Relaxed structures: Zr4NbCN4

Biaxial strain was applied to Zr4NbCN4 in the (0001) plane. Positive strain is tensile. The atoms and the rest of the lattice relaxed, so that the only stress is the imposed one.

Zr4NbCN4 (R3m), +1.2% biaxial strain in the (0001) plane, relaxed in r2SCAN (VASP):
{"group": "R3m", "cell": {"a": 3.282, "c": 39.138}, "sites": [["C", "3a", 0, 0, 0.2988], ["N", "3a", 0, 0, 0.1015], ["N", "3a", 0, 0, 0.5012], ["N", "3a", 0, 0, 0.7015], ["N", "3a", 0, 0, 0.8971], ["Nb", "3a", 0, 0, 0.1988], ["Zr", "3a", 0, 0, 0.401], ["Zr", "3a", 0, 0, 0.5983], ["Zr", "3a", 0, 0, 0.8023], ["Zr", "3a", 0, 0, 0.9996]]}

Zr4NbCN4 (R3m), +1.2% biaxial strain in the (0001) plane, relaxed in PBEsol (VASP):
{"group": "R3m", "cell": {"a": 3.256, "c": 38.83}, "sites": [["C", "3a", 0, 0, 0.2988], ["N", "3a", 0, 0, 0.1015], ["N", "3a", 0, 0, 0.5014], ["N", "3a", 0, 0, 0.7013], ["N", "3a", 0, 0, 0.897], ["Nb", "3a", 0, 0, 0.199], ["Zr", "3a", 0, 0, 0.4011], ["Zr", "3a", 0, 0, 0.5982], ["Zr", "3a", 0, 0, 0.8021], ["Zr", "3a", 0, 0, 0.9997]]}

Zr4NbCN4 (R3m), +2.4% biaxial strain in the (0001) plane, relaxed in r2SCAN (VASP):
{"group": "R3m", "cell": {"a": 3.32, "c": 38.805}, "sites": [["C", "3a", 0, 0, 0.2988], ["N", "3a", 0, 0, 0.1015], ["N", "3a", 0, 0, 0.5011], ["N", "3a", 0, 0, 0.7016], ["N", "3a", 0, 0, 0.897], ["Nb", "3a", 0, 0, 0.1987], ["Zr", "3a", 0, 0, 0.401], ["Zr", "3a", 0, 0, 0.5982], ["Zr", "3a", 0, 0, 0.8024], ["Zr", "3a", 0, 0, 0.9996]]}

Zr4NbCN4 (R3m), +2.4% biaxial strain in the (0001) plane, relaxed in PBEsol (VASP):
{"group": "R3m", "cell": {"a": 3.295, "c": 38.48}, "sites": [["C", "3a", 0, 0, 0.7012], ["N", "3a", 0, 0, 0.1031], ["N", "3a", 0, 0, 0.2986], ["N", "3a", 0, 0, 0.4986], ["N", "3a", 0, 0, 0.8985], ["Nb", "3a", 0, 0, 0.8011], ["Zr", "3a", 0, 0, 0.0003], ["Zr", "3a", 0, 0, 0.1978], ["Zr", "3a", 0, 0, 0.4019], ["Zr", "3a", 0, 0, 0.5989]]}

Zr4NbCN4 (R3m), +3.6% biaxial strain in the (0001) plane, relaxed in r2SCAN (VASP):
{"group": "R3m", "cell": {"a": 3.359, "c": 38.482}, "sites": [["C", "3a", 0, 0, 0.7013], ["N", "3a", 0, 0, 0.1031], ["N", "3a", 0, 0, 0.2983], ["N", "3a", 0, 0, 0.4989], ["N", "3a", 0, 0, 0.8985], ["Nb", "3a", 0, 0, 0.8013], ["Zr", "3a", 0, 0, 0.0003], ["Zr", "3a", 0, 0, 0.1974], ["Zr", "3a", 0, 0, 0.4019], ["Zr", "3a", 0, 0, 0.599]]}

Zr4NbCN4 (R3m), +3.6% biaxial strain in the (0001) plane, relaxed in PBEsol (VASP):
{"group": "R3m", "cell": {"a": 3.334, "c": 38.141}, "sites": [["C", "3a", 0, 0, 0.2988], ["N", "3a", 0, 0, 0.1015], ["N", "3a", 0, 0, 0.5014], ["N", "3a", 0, 0, 0.7015], ["N", "3a", 0, 0, 0.8968], ["Nb", "3a", 0, 0, 0.1989], ["Zr", "3a", 0, 0, 0.4011], ["Zr", "3a", 0, 0, 0.5979], ["Zr", "3a", 0, 0, 0.8023], ["Zr", "3a", 0, 0, 0.9998]]}

Zr4NbCN4 (R3m), +3.6% biaxial strain in the (0001) plane, other dimensions held, relaxed in r2SCAN (VASP):
{"group": "R3m", "cell": {"a": 3.359, "c": 39.472}, "sites": [["C", "3a", 0, 0, 0.7013], ["N", "3a", 0, 0, 0.103], ["N", "3a", 0, 0, 0.2982], ["N", "3a", 0, 0, 0.499], ["N", "3a", 0, 0, 0.8985], ["Nb", "3a", 0, 0, 0.8014], ["Zr", "3a", 0, 0, 0.0005], ["Zr", "3a", 0, 0, 0.1974], ["Zr", "3a", 0, 0, 0.4016], ["Zr", "3a", 0, 0, 0.5991]]}

Zr4NbCN4 (R3m), +3.6% biaxial strain in the (0001) plane, other dimensions held, relaxed in PBEsol (VASP):
{"group": "R3m", "cell": {"a": 3.334, "c": 39.181}, "sites": [["C", "3a", 0, 0, 0.2988], ["N", "3a", 0, 0, 0.1015], ["N", "3a", 0, 0, 0.5014], ["N", "3a", 0, 0, 0.7015], ["N", "3a", 0, 0, 0.8968], ["Nb", "3a", 0, 0, 0.1989], ["Zr", "3a", 0, 0, 0.4011], ["Zr", "3a", 0, 0, 0.5982], ["Zr", "3a", 0, 0, 0.8023], ["Zr", "3a", 0, 0, 0.9996]]}
